Relaxed structures: Ta5Ru6Pt

One point defect at a time was put into Ta5Ru6Pt: Ru vacancy (next to 1 Pt, 5 Ru and 7 Ta); Ta vacancy (site 2 of 3). The perfect cell has 24 atoms. Its lattice was held, and the atoms relaxed.

Ta5Ru6Pt (C2/m), relaxed in r2SCAN:
{"group": "C2/m", "cell": {"a": 8.049, "b": 12.772, "c": 4.285, "beta": 122.17}, "sites": [["Pt", "2d", 0, 0.5, 0.5], ["Ru", "4i", 0.2187, 0, 0.7186], ["Ru", "8j", 0.2306, 0.1696, 0.2306], ["Ta", "2a", 0, 0, 0], ["Ta", "4g", 0, 0.3568, 0], ["Ta", "4h", 0, 0.1796, 0.5]]}

Ta5Ru6Pt (started in C2/m), relaxed in PBEsol (doubtful: it relaxed to a cell whose proportions differ from the given one's by over 8%):
{"group": "Immm", "cell": {"a": 4.254, "b": 6.81, "c": 12.684}, "sites": [["Pt", "2d", 0, 0.5, 0], ["Ru", "4h", 0, 0.2806, 0.5], ["Ru", "8l", 0, 0.2316, 0.1692], ["Ta", "2a", 0, 0, 0], ["Ta", "4i", 0, 0, 0.3566], ["Ta", "4j", 0, 0.5, 0.32]]}

A neutral Ru vacancy (next to 1 Pt, 5 Ru and 7 Ta) in Ta5Ru6Pt (C2/m), 24-atom cell, relaxed in r2SCAN:
23
Lattice="-2.1426 -3.4066 -6.3859 2.1426 3.4066 -6.3859 4.2851 -6.8131 0" pbc="T T T"
Ta 2.149 -3.44 -10.946
Ru 0.001 -1.532 -10.63
Ta 4.287 -3.473 -8.698
Ta 0.003 -3.395 -8.663
Ru 2.175 -4.992 -8.59
Ru 2.141 -1.856 -8.561
Ta 0.015 -0.01 -8.233
Pt 2.122 -6.867 -6.405
Ru -0.047 -4.887 -6.381
Ru 4.323 -4.914 -6.374
Ta 2.138 -3.499 -6.37
Ru 4.223 -1.95 -6.421
Ru 0.054 -1.913 -6.377
Pt 2.164 0.008 -6.39
Ta 2.144 -10.046 -6.318
Ta -0.003 -0.023 -4.559
Ru 2.146 -5.019 -4.192
Ru 2.136 -1.836 -4.218
Ta 4.346 -3.357 -4.107
Ta -0.06 -3.349 -4.076
Ru 4.283 -5.23 -2.15
Ru -0.019 -1.532 -2.14
Ta 2.131 -3.41 -1.853

A neutral Ru vacancy (next to 1 Pt, 5 Ru and 7 Ta) in Ta5Ru6Pt (C2/m), 24-atom cell, relaxed in PBEsol (doubtful: it relaxed to a cell whose proportions differ from the given one's by over 8%):
23
Lattice="-2.1268 -3.4048 -6.342 2.1268 3.4048 -6.342 4.2536 -6.8095 0" pbc="T T T"
Ta 2.127 -3.438 -10.869
Ru 0.001 -1.54 -10.568
Ta 4.252 -3.48 -8.642
Ta 0.004 -3.385 -8.615
Ru 2.148 -5.004 -8.517
Ru 2.128 -1.846 -8.501
Ta 0.017 -0.01 -8.182
Ru 4.178 -1.945 -6.396
Ta 2.13 -10.014 -6.27
Pt 2.11 -6.872 -6.346
Ru -0.059 -4.888 -6.327
Ru 4.302 -4.913 -6.325
Ta 2.12 -3.513 -6.326
Ru 0.07 -1.908 -6.346
Pt 2.145 0.009 -6.344
Ta 0.002 -0.024 -4.522
Ru 2.127 -5.031 -4.169
Ru 2.124 -1.838 -4.2
Ta 4.313 -3.357 -4.077
Ta -0.056 -3.343 -4.036
Ru 4.246 -5.217 -2.14
Ru -0.008 -1.523 -2.108
Ta 2.115 -3.403 -1.843

A neutral Ta vacancy (site 2 of 3) in Ta5Ru6Pt (C2/m), 24-atom cell, relaxed in r2SCAN:
23
Lattice="-2.1426 -3.4066 -6.3859 2.1426 3.4066 -6.3859 4.2851 -6.8131 0" pbc="T T T"
Ta 2.143 -3.407 -10.937
Ru 4.298 -5.265 -10.621
Ru -0.013 -1.548 -10.621
Ta -0.014 -3.409 -8.678
Ta 4.299 -3.405 -8.678
Ru 2.19 -4.988 -8.552
Ru 2.095 -1.825 -8.552
Ta 0 0 -8.238
Ru -0.003 -4.899 -6.39
Ru 4.281 -4.891 -6.357
Ta 2.143 -3.407 -6.419
Ru 0.005 -1.923 -6.357
Ru 4.288 -1.914 -6.39
Pt 2.19 -6.819 -6.336
Pt 2.095 0.006 -6.336
Ta 0 0 -4.56
Ru 2.147 -5.053 -4.257
Ru 2.138 -1.76 -4.257
Ta 0.066 -3.444 -4.089
Ta 4.219 -3.369 -4.089
Ru 4.325 -5.211 -2.16
Ru -0.04 -1.602 -2.16
Ta 0 0 -0.007

A neutral Ta vacancy (site 2 of 3) in Ta5Ru6Pt (C2/m), 24-atom cell, relaxed in PBEsol (doubtful: it relaxed to a cell whose proportions differ from the given one's by over 8%):
23
Lattice="-2.1268 -3.4048 -6.342 2.1268 3.4048 -6.342 4.2536 -6.8095 0" pbc="T T T"
Ta 2.127 -3.405 -10.865
Ru 4.267 -5.261 -10.55
Ru -0.013 -1.548 -10.55
Ta -0.013 -3.399 -8.624
Ta 4.267 -3.41 -8.624
Ru 2.17 -4.996 -8.486
Ru 2.084 -1.814 -8.486
Ta 0 0 -8.174
Ru -0.002 -4.905 -6.36
Ta 2.127 -3.405 -6.375
Ru 4.255 -1.904 -6.36
Pt 2.166 -6.817 -6.296
Ru 4.249 -4.892 -6.31
Ru 0.004 -1.918 -6.31
Pt 2.087 0.008 -6.296
Ta 0 0 -4.528
Ru 2.132 -5.053 -4.228
Ru 2.121 -1.757 -4.228
Ta 0.067 -3.445 -4.052
Ta 4.186 -3.364 -4.052
Ru 4.288 -5.194 -2.141
Ru -0.035 -1.615 -2.141
Ta 0 0 -0.01
